Relaxed structures: HfZr2TiO8

Biaxial strain was applied to HfZr2TiO8 in the (001) plane. Positive strain is tensile. Indices refer to the conventional cell of the ordered crystal (Cmm2). On the tetragonal axes of the simpler crystal in which Ti and Hf aren't told apart, (001) is of the type {001}. The atoms and the rest of the lattice relaxed, so that the only stress is the imposed one.

HfZr2TiO8 (Cmm2), +0.8% biaxial strain in the (001) plane, relaxed in PBE (Quantum ESPRESSO):
{"group": "Cmm2", "cell": {"a": 6.864, "b": 6.875, "c": 6.342}, "sites": [["Hf", "2a", 0, 0, 0.7455], ["O", "4d", 0.1938, 0, 0.9983], ["O", "4d", 0.2036, 0, 0.5017], ["O", "4e", 0, 0.3089, 0.7367], ["O", "4e", 0, 0.3107, 0.2639], ["Ti", "2b", 0, 0.5, 0.4995], ["Zr", "2a", 0, 0, 0.2553], ["Zr", "2b", 0, 0.5, 0.9985]]}

HfZr2TiO8 (Cmm2), +1.6% biaxial strain in the (001) plane, relaxed in PBE (Quantum ESPRESSO):
{"group": "Cmm2", "cell": {"a": 6.918, "b": 6.93, "c": 6.313}, "sites": [["Hf", "2a", 0, 0, 0.2542], ["O", "4d", 0.1939, 0, 0.0015], ["O", "4d", 0.2029, 0, 0.4983], ["O", "4e", 0, 0.309, 0.2631], ["O", "4e", 0, 0.3111, 0.7357], ["Ti", "2b", 0, 0.5, 0.5016], ["Zr", "2a", 0, 0, 0.7446], ["Zr", "2b", 0, 0.5, 0.0024]]}

HfZr2TiO8 (Cmm2), +2.4% biaxial strain in the (001) plane, relaxed in PBE (Quantum ESPRESSO):
{"group": "Cmm2", "cell": {"a": 6.973, "b": 6.984, "c": 6.287}, "sites": [["Hf", "2a", 0, 0, 0.2538], ["O", "4d", 0.1939, 0, 0.0012], ["O", "4d", 0.2021, 0, 0.4983], ["O", "4e", 0, 0.309, 0.2626], ["O", "4e", 0, 0.3116, 0.7351], ["Ti", "2b", 0, 0.5, 0.5034], ["Zr", "2a", 0, 0, 0.7444], ["Zr", "2b", 0, 0.5, 0.0041]]}

HfZr2TiO8 (Cmm2), +2.4% biaxial strain in the (001) plane, other dimensions held, relaxed in PBE (Quantum ESPRESSO):
{"group": "Cmm2", "cell": {"a": 6.973, "b": 6.984, "c": 6.372}, "sites": [["Hf", "2a", 0, 0, 0.2525], ["O", "4d", 0.1932, 0, 0.9993], ["O", "4d", 0.2013, 0, 0.4975], ["O", "4e", 0, 0.3077, 0.2591], ["O", "4e", 0, 0.3126, 0.7328], ["Ti", "2b", 0, 0.5, 0.5134], ["Zr", "2a", 0, 0, 0.743], ["Zr", "2b", 0, 0.5, 0.0137]]}
